Relaxed structures: CsKCu2C4

Biaxial strain was applied to CsKCu2C4 in the (001) plane. Positive strain is tensile. The atoms and the rest of the lattice relaxed, so that the only stress is the imposed one.

CsKCu2C4 (P4/mmm), relaxed in HSE06 (VASP):
{"group": "P4/mmm", "cell": {"a": 4.633, "c": 19.818}, "sites": [["C", "2h", 0.5, 0.5, 0.0936], ["C", "2h", 0.5, 0.5, 0.1563], ["C", "2h", 0.5, 0.5, 0.3436], ["C", "2h", 0.5, 0.5, 0.4063], ["Cs", "2g", 0, 0, 0.3747], ["Cu", "1c", 0.5, 0.5, 0], ["Cu", "1d", 0.5, 0.5, 0.5], ["Cu", "2h", 0.5, 0.5, 0.2499], ["K", "2g", 0, 0, 0.1248]]}

CsKCu2C4 (P4/mmm), +0.5% biaxial strain in the (001) plane, relaxed in HSE06 (VASP):
{"group": "P4/mmm", "cell": {"a": 4.661, "c": 19.817}, "sites": [["C", "2h", 0.5, 0.5, 0.0936], ["C", "2h", 0.5, 0.5, 0.1563], ["C", "2h", 0.5, 0.5, 0.3436], ["C", "2h", 0.5, 0.5, 0.4063], ["Cs", "2g", 0, 0, 0.3747], ["Cu", "1c", 0.5, 0.5, 0], ["Cu", "1d", 0.5, 0.5, 0.5], ["Cu", "2h", 0.5, 0.5, 0.2499], ["K", "2g", 0, 0, 0.1248]]}

CsKCu2C4 (P4/mmm), +0.5% biaxial strain in the (001) plane, relaxed in PBEsol (GPAW):
{"group": "P4/mmm", "cell": {"a": 4.559, "c": 19.678}, "sites": [["C", "2h", 0.5, 0.5, 0.0931], ["C", "2h", 0.5, 0.5, 0.1569], ["C", "2h", 0.5, 0.5, 0.3431], ["C", "2h", 0.5, 0.5, 0.4068], ["Cs", "2g", 0, 0, 0.3748], ["Cu", "1c", 0.5, 0.5, 0], ["Cu", "1d", 0.5, 0.5, 0.5], ["Cu", "2h", 0.5, 0.5, 0.2499], ["K", "2g", 0, 0, 0.1248]]}

CsKCu2C4 (P4/mmm), +0.5% biaxial strain in the (001) plane, relaxed in r2SCAN (VASP):
{"group": "P4/mmm", "cell": {"a": 4.613, "c": 19.653}, "sites": [["C", "2h", 0.5, 0.5, 0.0932], ["C", "2h", 0.5, 0.5, 0.1568], ["C", "2h", 0.5, 0.5, 0.3433], ["C", "2h", 0.5, 0.5, 0.4067], ["Cs", "2g", 0, 0, 0.3749], ["Cu", "1c", 0.5, 0.5, 0], ["Cu", "1d", 0.5, 0.5, 0.5], ["Cu", "2h", 0.5, 0.5, 0.25], ["K", "2g", 0, 0, 0.1248]]}

CsKCu2C4 (P4/mmm), +1% biaxial strain in the (001) plane, relaxed in HSE06 (VASP):
{"group": "P4/mmm", "cell": {"a": 4.685, "c": 19.818}, "sites": [["C", "2h", 0.5, 0.5, 0.0936], ["C", "2h", 0.5, 0.5, 0.1564], ["C", "2h", 0.5, 0.5, 0.3436], ["C", "2h", 0.5, 0.5, 0.4063], ["Cs", "2g", 0, 0, 0.3747], ["Cu", "1c", 0.5, 0.5, 0], ["Cu", "1d", 0.5, 0.5, 0.5], ["Cu", "2h", 0.5, 0.5, 0.2499], ["K", "2g", 0, 0, 0.1248]]}

CsKCu2C4 (P4/mmm), +1% biaxial strain in the (001) plane, relaxed in PBEsol (GPAW):
{"group": "P4/mmm", "cell": {"a": 4.581, "c": 19.678}, "sites": [["C", "2h", 0.5, 0.5, 0.0931], ["C", "2h", 0.5, 0.5, 0.1569], ["C", "2h", 0.5, 0.5, 0.3431], ["C", "2h", 0.5, 0.5, 0.4068], ["Cs", "2g", 0, 0, 0.3748], ["Cu", "1c", 0.5, 0.5, 0], ["Cu", "1d", 0.5, 0.5, 0.5], ["Cu", "2h", 0.5, 0.5, 0.2499], ["K", "2g", 0, 0, 0.1248]]}

CsKCu2C4 (P4/mmm), +1% biaxial strain in the (001) plane, relaxed in r2SCAN (VASP):
{"group": "P4/mmm", "cell": {"a": 4.636, "c": 19.653}, "sites": [["C", "2h", 0.5, 0.5, 0.0932], ["C", "2h", 0.5, 0.5, 0.1568], ["C", "2h", 0.5, 0.5, 0.3433], ["C", "2h", 0.5, 0.5, 0.4067], ["Cs", "2g", 0, 0, 0.3749], ["Cu", "1c", 0.5, 0.5, 0], ["Cu", "1d", 0.5, 0.5, 0.5], ["Cu", "2h", 0.5, 0.5, 0.25], ["K", "2g", 0, 0, 0.1248]]}

CsKCu2C4 (P4/mmm), +1.5% biaxial strain in the (001) plane, relaxed in HSE06 (VASP):
{"group": "P4/mmm", "cell": {"a": 4.708, "c": 19.818}, "sites": [["C", "2h", 0.5, 0.5, 0.0936], ["C", "2h", 0.5, 0.5, 0.1564], ["C", "2h", 0.5, 0.5, 0.3436], ["C", "2h", 0.5, 0.5, 0.4063], ["Cs", "2g", 0, 0, 0.3749], ["Cu", "1c", 0.5, 0.5, 0], ["Cu", "1d", 0.5, 0.5, 0.5], ["Cu", "2h", 0.5, 0.5, 0.2499], ["K", "2g", 0, 0, 0.1248]]}

CsKCu2C4 (P4/mmm), +1.5% biaxial strain in the (001) plane, relaxed in PBEsol (GPAW):
{"group": "P4/mmm", "cell": {"a": 4.604, "c": 19.677}, "sites": [["C", "2h", 0.5, 0.5, 0.0931], ["C", "2h", 0.5, 0.5, 0.1569], ["C", "2h", 0.5, 0.5, 0.3431], ["C", "2h", 0.5, 0.5, 0.4068], ["Cs", "2g", 0, 0, 0.3748], ["Cu", "1c", 0.5, 0.5, 0], ["Cu", "1d", 0.5, 0.5, 0.5], ["Cu", "2h", 0.5, 0.5, 0.2499], ["K", "2g", 0, 0, 0.1248]]}

CsKCu2C4 (P4/mmm), +1.5% biaxial strain in the (001) plane, relaxed in r2SCAN (VASP):
{"group": "P4/mmm", "cell": {"a": 4.659, "c": 19.653}, "sites": [["C", "2h", 0.5, 0.5, 0.0932], ["C", "2h", 0.5, 0.5, 0.1568], ["C", "2h", 0.5, 0.5, 0.3433], ["C", "2h", 0.5, 0.5, 0.4067], ["Cs", "2g", 0, 0, 0.3749], ["Cu", "1c", 0.5, 0.5, 0], ["Cu", "1d", 0.5, 0.5, 0.5], ["Cu", "2h", 0.5, 0.5, 0.25], ["K", "2g", 0, 0, 0.1248]]}

CsKCu2C4 (P4/mmm), +1.5% biaxial strain in the (001) plane, other dimensions held, relaxed in HSE06 (VASP):
{"group": "P4/mmm", "cell": {"a": 4.708, "c": 19.821}, "sites": [["C", "2h", 0.5, 0.5, 0.0936], ["C", "2h", 0.5, 0.5, 0.1564], ["C", "2h", 0.5, 0.5, 0.3436], ["C", "2h", 0.5, 0.5, 0.4063], ["Cs", "2g", 0, 0, 0.3749], ["Cu", "1c", 0.5, 0.5, 0], ["Cu", "1d", 0.5, 0.5, 0.5], ["Cu", "2h", 0.5, 0.5, 0.2499], ["K", "2g", 0, 0, 0.1248]]}

CsKCu2C4 (P4/mmm), +1.5% biaxial strain in the (001) plane, other dimensions held, relaxed in PBEsol (GPAW):
{"group": "P4/mmm", "cell": {"a": 4.604, "c": 19.678}, "sites": [["C", "2h", 0.5, 0.5, 0.0931], ["C", "2h", 0.5, 0.5, 0.1569], ["C", "2h", 0.5, 0.5, 0.3431], ["C", "2h", 0.5, 0.5, 0.4068], ["Cs", "2g", 0, 0, 0.3748], ["Cu", "1c", 0.5, 0.5, 0], ["Cu", "1d", 0.5, 0.5, 0.5], ["Cu", "2h", 0.5, 0.5, 0.2499], ["K", "2g", 0, 0, 0.1248]]}

CsKCu2C4 (P4/mmm), +1.5% biaxial strain in the (001) plane, other dimensions held, relaxed in r2SCAN (VASP):
{"group": "P4/mmm", "cell": {"a": 4.659, "c": 19.654}, "sites": [["C", "2h", 0.5, 0.5, 0.0932], ["C", "2h", 0.5, 0.5, 0.1568], ["C", "2h", 0.5, 0.5, 0.3433], ["C", "2h", 0.5, 0.5, 0.4067], ["Cs", "2g", 0, 0, 0.3749], ["Cu", "1c", 0.5, 0.5, 0], ["Cu", "1d", 0.5, 0.5, 0.5], ["Cu", "2h", 0.5, 0.5, 0.25], ["K", "2g", 0, 0, 0.1249]]}
